Relaxed structures: MgAg2Cd

In MgAg2Cd, every Cd atom was replaced by Al or In. Each began in the structure of MgAg2Cd, and the atoms and the lattice relaxed within its symmetry.

MgAg2Cd (Fm-3m), relaxed in PBE (VASP):
{"group": "Fm-3m", "cell": {"a": 6.715}, "sites": [["Ag", "8c", 0.25, 0.25, 0.25], ["Cd", "4a", 0, 0, 0], ["Mg", "4b", 0, 0, 0.5]]}

MgAg2Cd (Fm-3m), relaxed in PBEsol+D3(BJ) (GPAW):
{"group": "Fm-3m", "cell": {"a": 6.471}, "sites": [["Ag", "8c", 0.25, 0.25, 0.25], ["Cd", "4a", 0, 0, 0], ["Mg", "4b", 0, 0, 0.5]]}

MgAg2Al (Fm-3m), relaxed in PBE (VASP):
{"group": "Fm-3m", "cell": {"a": 6.519}, "sites": [["Ag", "8c", 0.25, 0.25, 0.25], ["Al", "4a", 0, 0, 0], ["Mg", "4b", 0, 0, 0.5]]}

MgAg2Al (Fm-3m), relaxed in PBEsol+D3(BJ) (GPAW):
{"group": "Fm-3m", "cell": {"a": 6.331}, "sites": [["Ag", "8c", 0.25, 0.25, 0.25], ["Al", "4a", 0, 0, 0], ["Mg", "4b", 0, 0, 0.5]]}

MgAg2In (Fm-3m), relaxed in PBE (VASP):
{"group": "Fm-3m", "cell": {"a": 6.766}, "sites": [["Ag", "8c", 0.25, 0.25, 0.25], ["In", "4a", 0, 0, 0], ["Mg", "4b", 0, 0, 0.5]]}

MgAg2In (Fm-3m), relaxed in PBEsol+D3(BJ) (GPAW):
{"group": "Fm-3m", "cell": {"a": 6.528}, "sites": [["Ag", "8c", 0.25, 0.25, 0.25], ["In", "4a", 0, 0, 0], ["Mg", "4b", 0, 0, 0.5]]}

MgAg2Al (Fm-3m), held on the lattice of MgAg2Cd, relaxed in PBE (VASP):
{"group": "Fm-3m", "cell": {"a": 6.715}, "sites": [["Ag", "8c", 0.25, 0.25, 0.25], ["Al", "4a", 0, 0, 0], ["Mg", "4b", 0, 0, 0.5]]}

MgAg2Al (Fm-3m), held on the lattice of MgAg2Cd, relaxed in PBEsol+D3(BJ) (GPAW):
{"group": "Fm-3m", "cell": {"a": 6.471}, "sites": [["Ag", "8c", 0.25, 0.25, 0.25], ["Al", "4a", 0, 0, 0], ["Mg", "4b", 0, 0, 0.5]]}

MgAg2Al (Fm-3m), held on the lattice of MgAg2Cd, relaxed in r2SCAN (VASP):
{"group": "Fm-3m", "cell": {"a": 6.643}, "sites": [["Ag", "8c", 0.25, 0.25, 0.25], ["Al", "4a", 0, 0, 0], ["Mg", "4b", 0, 0, 0.5]]}
